Relaxed structures: MgSc2Au4In

Films of MgSc2Au4In with (11-20) faces were cut to different thicknesses. Each has the bulk's composition, and bare surfaces. Indices refer to the conventional cell of the ordered crystal (R-3m). On the cubic axes of the simpler crystal in which Mg and In aren't told apart, (11-20) is of the type {110}. The in-plane lattice was held at the bulk's, and all atoms relaxed.

The (11-20) surface of MgSc2Au4In (R-3m), 4.7 Å film, relaxed in r2SCAN:
16
Lattice="8.225 0.0029 0 -2.7184 7.7213 0 0 0 15.3467" pbc="T T F"
In 4.113 0.001 6.28
Au 4.134 2.999 6.285
Mg -1.359 3.861 6.31
Au 1.372 4.725 6.285
Au 7.061 0.925 6.57
Au -1.554 6.8 6.57
Sc 1.525 1.915 6.87
Sc 3.981 5.809 6.87
Sc 5.341 1.949 8.477
Sc 0.166 5.776 8.477
Au -0.195 2.939 8.777
Au 5.701 4.785 8.777
Mg 0 0 9.036
Au 2.731 0.864 9.061
In 2.753 3.862 9.067
Au 2.775 6.86 9.061

The (11-20) surface of MgSc2Au4In (R-3m), 4.7 Å film, relaxed in PBEsol:
16
Lattice="8.1596 0 0 -2.6995 7.6678 0 0 0 15.3467" pbc="T T F"
In 4.08 0 6.327
Au 4.074 2.979 6.336
Mg -1.35 3.834 6.3
Au 1.386 4.689 6.336
Au 6.993 0.913 6.613
Au -1.533 6.754 6.613
Sc 1.502 1.889 6.837
Sc 3.959 5.779 6.837
Sc 5.308 1.945 8.509
Sc 0.152 5.723 8.509
Au -0.183 2.921 8.734
Au 5.643 4.747 8.734
Mg 0 0 9.047
Au 2.736 0.855 9.011
In 2.73 3.834 9.019
Au 2.725 6.813 9.011

The (11-20) surface of MgSc2Au4In (R-3m), 7.0 Å film, relaxed in r2SCAN:
24
Lattice="8.225 0.0029 0 -2.7184 7.7213 0 0 0 17.6933" pbc="T T F"
In 4.113 0.001 6.273
Mg -1.359 3.861 6.416
Au 4.199 2.909 6.479
Au 1.307 4.816 6.479
Au 6.966 0.964 6.627
Sc 1.445 1.94 6.634
Sc 4.062 5.784 6.634
Au -1.459 6.76 6.627
Mg 0 0 8.847
Au 2.758 0.866 8.847
Sc 5.433 1.951 8.847
Au -0.127 2.901 8.847
In 2.753 3.862 8.847
Au 5.634 4.824 8.847
Sc 0.074 5.773 8.847
Au 2.749 6.858 8.847
Au 6.966 0.964 11.067
Sc 1.445 1.94 11.06
Sc 4.062 5.784 11.06
Au -1.459 6.76 11.067
Au 4.199 2.909 11.214
Au 1.307 4.816 11.214
Mg -1.359 3.861 11.277
In 4.113 0.001 11.421

The (11-20) surface of MgSc2Au4In (R-3m), 7.0 Å film, relaxed in PBEsol:
24
Lattice="8.1596 0 0 -2.6995 7.6678 0 0 0 17.6933" pbc="T T F"
In 4.08 0 6.311
Mg -1.35 3.834 6.418
Au 4.15 2.884 6.508
Au 1.31 4.783 6.508
Au 6.896 0.949 6.644
Sc 1.422 1.927 6.638
Sc 4.038 5.74 6.638
Au -1.436 6.719 6.644
Mg 0 0 8.847
Au 2.732 0.867 8.847
Sc 5.39 1.938 8.847
Au -0.119 2.879 8.847
In 2.73 3.834 8.847
Au 5.579 4.789 8.847
Sc 0.07 5.73 8.847
Au 2.728 6.801 8.847
Au 6.896 0.949 11.049
Au -1.436 6.719 11.049
Sc 1.422 1.927 11.055
Sc 4.038 5.74 11.055
Au 4.15 2.884 11.185
Au 1.31 4.783 11.185
Mg -1.35 3.834 11.276
In 4.08 0 11.383

The (11-20) surface of MgSc2Au4In (R-3m), 9.4 Å film, relaxed in r2SCAN:
32
Lattice="8.225 0.0029 0 -2.7184 7.7213 0 0 0 20.04" pbc="T T F"
In 4.113 0.001 6.358
Mg -1.359 3.861 6.44
Sc 1.457 1.945 6.523
Au 4.185 2.937 6.49
Au 1.322 4.787 6.49
Sc 4.049 5.78 6.523
Au 7.008 0.948 6.624
Au -1.501 6.776 6.624
Au 2.659 0.922 8.821
Sc 5.456 1.935 8.81
Au -0.075 2.867 8.83
Au 5.582 4.858 8.83
Sc 0.051 5.789 8.81
Au 2.848 6.802 8.821
Mg 0 0 8.905
In 2.753 3.862 8.883
Mg -1.359 3.861 11.135
In 4.113 0.001 11.157
Au 6.941 0.997 11.21
Sc 1.41 1.928 11.23
Au 4.207 2.941 11.219
Au 1.3 4.783 11.219
Sc 4.097 5.796 11.23
Au -1.434 6.727 11.21
Au -0.142 2.916 13.416
Au 5.649 4.809 13.416
Sc 5.409 1.919 13.517
Sc 0.098 5.805 13.517
Mg 0 0 13.6
Au 2.681 0.927 13.55
Au 2.826 6.798 13.55
In 2.753 3.862 13.681

The (11-20) surface of MgSc2Au4In (R-3m), 9.4 Å film, relaxed in PBEsol:
32
Lattice="8.1596 0 0 -2.6995 7.6678 0 0 0 20.04" pbc="T T F"
In 4.08 0 6.39
Mg -1.35 3.834 6.441
Sc 1.439 1.924 6.524
Au 4.13 2.916 6.542
Au 1.33 4.752 6.542
Sc 4.021 5.743 6.524
Au 6.941 0.932 6.661
Au -1.481 6.736 6.661
Au 2.642 0.925 8.814
Sc 5.417 1.916 8.831
Au -0.062 2.851 8.806
Au 5.522 4.817 8.806
Sc 0.043 5.752 8.831
Au 2.818 6.743 8.814
Mg 0 0 8.934
In 2.73 3.834 8.907
In 4.08 0 11.133
Mg -1.35 3.834 11.106
Au 6.872 0.983 11.234
Sc 1.393 1.918 11.209
Au 4.167 2.909 11.226
Au 1.293 4.759 11.226
Sc 4.068 5.75 11.209
Au -1.412 6.685 11.234
Au -0.131 2.902 13.379
Au 5.591 4.766 13.379
Au 2.68 0.918 13.497
Sc 5.371 1.91 13.516
Sc 0.089 5.758 13.516
Au 2.78 6.75 13.497
Mg 0 0 13.599
In 2.73 3.834 13.65

The (11-20) surface of MgSc2Au4In (R-3m), 11.7 Å film, relaxed in r2SCAN:
40
Lattice="8.225 0.0029 0 -2.7184 7.7213 0 0 0 22.3866" pbc="T T F"
In 4.113 0.001 6.354
Mg -1.359 3.861 6.421
Sc 1.461 1.94 6.545
Au 4.19 2.932 6.458
Au 1.317 4.792 6.458
Sc 4.046 5.785 6.545
Au 7.014 0.945 6.615
Au -1.507 6.779 6.615
Au 2.654 0.926 8.838
Sc 5.438 1.928 8.767
Au -0.11 2.879 8.815
Au 5.617 4.845 8.815
Sc 0.069 5.796 8.767
Au 2.853 6.798 8.838
Mg 0 0 8.909
In 2.753 3.862 8.874
In 4.113 0.001 11.193
Au 6.899 1.01 11.193
Sc 1.378 1.961 11.193
Au 4.242 2.898 11.193
Mg -1.359 3.861 11.193
Au 1.265 4.827 11.193
Sc 4.129 5.764 11.193
Au -1.393 6.715 11.193
Mg 0 0 13.477
Au 2.654 0.926 13.549
In 2.753 3.862 13.512
Au 2.853 6.798 13.549
Sc 5.438 1.928 13.62
Au -0.11 2.879 13.572
Au 5.617 4.845 13.572
Sc 0.069 5.796 13.62
Au 7.014 0.945 15.772
Sc 1.461 1.94 15.841
Sc 4.046 5.785 15.841
Au -1.507 6.779 15.772
Au 4.19 2.932 15.928
Au 1.317 4.792 15.928
In 4.113 0.001 16.033
Mg -1.359 3.861 15.966

The (11-20) surface of MgSc2Au4In (R-3m), 11.7 Å film, relaxed in PBEsol:
40
Lattice="8.1596 0 0 -2.6995 7.6678 0 0 0 22.3866" pbc="T T F"
In 4.08 0 6.402
Mg -1.35 3.834 6.437
Au 4.134 2.912 6.513
Au 1.326 4.756 6.513
Sc 1.441 1.921 6.564
Sc 4.019 5.747 6.564
Au 6.945 0.931 6.654
Au -1.485 6.737 6.654
Sc 5.398 1.914 8.791
Au -0.098 2.862 8.817
Au 5.558 4.805 8.817
Sc 0.062 5.754 8.791
Mg 0 0 8.932
Au 2.639 0.924 8.85
In 2.73 3.834 8.894
Au 2.821 6.743 8.85
In 4.08 0 11.193
Au 6.832 0.999 11.193
Sc 1.364 1.948 11.193
Au 4.196 2.872 11.193
Mg -1.35 3.834 11.193
Au 1.264 4.795 11.193
Sc 4.096 5.72 11.193
Au -1.372 6.669 11.193
Mg 0 0 13.454
Au 2.639 0.924 13.536
In 2.73 3.834 13.493
Au 2.821 6.743 13.536
Sc 5.398 1.914 13.596
Au -0.098 2.862 13.569
Au 5.558 4.805 13.569
Sc 0.062 5.754 13.596
Au 6.945 0.931 15.732
Au -1.485 6.737 15.732
Sc 1.441 1.921 15.822
Sc 4.019 5.747 15.822
Au 4.134 2.912 15.874
Mg -1.35 3.834 15.95
Au 1.326 4.756 15.874
In 4.08 0 15.984
